Relaxed structures: FeIr5

In FeIr5, one Fe atom in 8 was replaced by Al, Mn or Ni. All runs used one cell of 48 atoms, in which the atoms and the lattice relaxed.

FeIr5 (P4/mmm), spin-polarized, relaxed in PBEsol:
{"group": "P4/mmm", "cell": {"a": 2.696, "c": 11.188}, "sites": [["Fe", "1a", 0, 0, 0], ["Ir", "1d", 0.5, 0.5, 0.5], ["Ir", "2g", 0, 0, 0.3286], ["Ir", "2h", 0.5, 0.5, 0.1557]]}

FeIr5 (P4/mmm), spin-polarized, relaxed in r2SCAN:
{"group": "P4/mmm", "cell": {"a": 2.72, "c": 11.251}, "sites": [["Fe", "1a", 0, 0, 0], ["Ir", "1d", 0.5, 0.5, 0.5], ["Ir", "2g", 0, 0, 0.3295], ["Ir", "2h", 0.5, 0.5, 0.1583]]}

Al substituting for Fe in FeIr5 (P4/mmm), 1 in 8, spin-polarized, relaxed in PBEsol:
{"group": "I4/mmm", "cell": {"a": 7.634, "c": 22.41}, "sites": [["Al", "2a", 0, 0, 0], ["Fe", "2b", 0, 0, 0.5], ["Fe", "4c", 0, 0.5, 0], ["Fe", "8h", 0.2448, 0.2448, 0.5], ["Ir", "4e", 0, 0, 0.1639], ["Ir", "4e", 0, 0, 0.3355], ["Ir", "8g", 0, 0.5, 0.1651], ["Ir", "16m", 0.2498, 0.2498, 0.3356], ["Ir", "16n", 0, 0.2499, 0.2497], ["Ir", "16n", 0, 0.2501, 0.4219], ["Ir", "16n", 0, 0.2518, 0.0786]]}

Al substituting for Fe in FeIr5 (P4/mmm), 1 in 8, spin-polarized, relaxed in r2SCAN (doubtful):
{"group": "I4/mmm", "cell": {"a": 7.698, "c": 22.511}, "sites": [["Al", "2a", 0, 0, 0], ["Fe", "2b", 0, 0, 0.5], ["Fe", "4c", 0, 0.5, 0], ["Fe", "8h", 0.2482, 0.2482, 0.5], ["Ir", "4e", 0, 0, 0.1644], ["Ir", "4e", 0, 0, 0.3353], ["Ir", "8g", 0, 0.5, 0.1654], ["Ir", "16m", 0.2497, 0.2497, 0.3352], ["Ir", "16n", 0, 0.2499, 0.2497], ["Ir", "16n", 0, 0.2503, 0.4209], ["Ir", "16n", 0, 0.2508, 0.0796]]}

Mn substituting for Fe in FeIr5 (P4/mmm), 1 in 8, spin-polarized, relaxed in PBEsol:
{"group": "I4/mmm", "cell": {"a": 7.624, "c": 22.386}, "sites": [["Fe", "2b", 0, 0, 0.5], ["Fe", "4c", 0, 0.5, 0], ["Fe", "8h", 0.2497, 0.2497, 0], ["Ir", "4e", 0, 0, 0.1643], ["Ir", "4e", 0, 0, 0.3357], ["Ir", "8g", 0, 0.5, 0.1647], ["Ir", "16m", 0.25, 0.25, 0.1643], ["Ir", "16n", 0, 0.2498, 0.0779], ["Ir", "16n", 0, 0.2498, 0.25], ["Ir", "16n", 0, 0.2503, 0.4221], ["Mn", "2a", 0, 0, 0]]}

Mn substituting for Fe in FeIr5 (P4/mmm), 1 in 8, spin-polarized, relaxed in r2SCAN:
{"group": "I4/mmm", "cell": {"a": 7.692, "c": 22.529}, "sites": [["Fe", "2b", 0, 0, 0.5], ["Fe", "4c", 0, 0.5, 0], ["Fe", "8h", 0.2495, 0.2495, 0], ["Ir", "4e", 0, 0, 0.1647], ["Ir", "4e", 0, 0, 0.3353], ["Ir", "8g", 0, 0.5, 0.1651], ["Ir", "16m", 0.2499, 0.2499, 0.3351], ["Ir", "16n", 0, 0.2498, 0.25], ["Ir", "16n", 0, 0.2502, 0.4208], ["Ir", "16n", 0, 0.2503, 0.0795], ["Mn", "2a", 0, 0, 0]]}

Ni substituting for Fe in FeIr5 (P4/mmm), 1 in 8, spin-polarized, relaxed in PBEsol:
{"group": "I4/mmm", "cell": {"a": 7.626, "c": 22.363}, "sites": [["Fe", "2b", 0, 0, 0.5], ["Fe", "4c", 0, 0.5, 0], ["Fe", "8h", 0.2499, 0.2499, 0], ["Ir", "4e", 0, 0, 0.1641], ["Ir", "4e", 0, 0, 0.3359], ["Ir", "8g", 0, 0.5, 0.1639], ["Ir", "16m", 0.2499, 0.2499, 0.3356], ["Ir", "16n", 0, 0.2498, 0.4222], ["Ir", "16n", 0, 0.2501, 0.2499], ["Ir", "16n", 0, 0.2505, 0.0782], ["Ni", "2a", 0, 0, 0]]}

Ni substituting for Fe in FeIr5 (P4/mmm), 1 in 8, spin-polarized, relaxed in r2SCAN (doubtful):
{"group": "I4/mmm", "cell": {"a": 7.686, "c": 22.49}, "sites": [["Fe", "2b", 0, 0, 0.5], ["Fe", "4c", 0, 0.5, 0], ["Fe", "8h", 0.247, 0.247, 0], ["Ir", "4e", 0, 0, 0.1647], ["Ir", "4e", 0, 0, 0.3357], ["Ir", "8g", 0, 0.5, 0.1643], ["Ir", "16m", 0.2498, 0.2498, 0.3352], ["Ir", "16n", 0, 0.2498, 0.0794], ["Ir", "16n", 0, 0.25, 0.25], ["Ir", "16n", 0, 0.2502, 0.4212], ["Ni", "2a", 0, 0, 0]]}
